Relaxed structures: HfPtS2Te2

Sheets with different numbers of (100) layers were taken from layered HfPtS2Te2, stacked as in the bulk. Indices refer to the conventional cell of the ordered crystal (Pm). Each sheet stands free in vacuum, and its atoms and in-plane lattice relaxed.

A sheet of HfPtS2Te2 (Pm), 1 layer, relaxed in PBE+D3(BJ) (VASP):
6
Lattice="3.7497 0 0 0 6.1521 0 0 0 16.3017" pbc="T T F"
S 0 4.934 6.46
S 1.875 2.111 6.634
Hf 0 0.832 7.722
Pt 1.875 4.224 7.976
Te 0 3.211 9.571
Te 1.875 0.069 9.793

A sheet of HfPtS2Te2 (Pm), 2 layers, relaxed in PBE+D3(BJ) (VASP):
12
Lattice="3.7529 0 0 0 6.1248 0 0 0 22.2941" pbc="T T F"
S 0 4.89 6.408
S 1.876 2.062 6.624
Hf 0 0.78 7.717
Pt 1.876 4.186 7.929
Te 0 3.197 9.532
Te 1.876 0.04 9.784
S 0 5.204 12.535
S 1.876 2.356 12.563
Hf 0 1.163 13.735
Pt 1.876 4.534 14.015
Te 0 3.514 15.614
Te 1.876 0.421 15.81
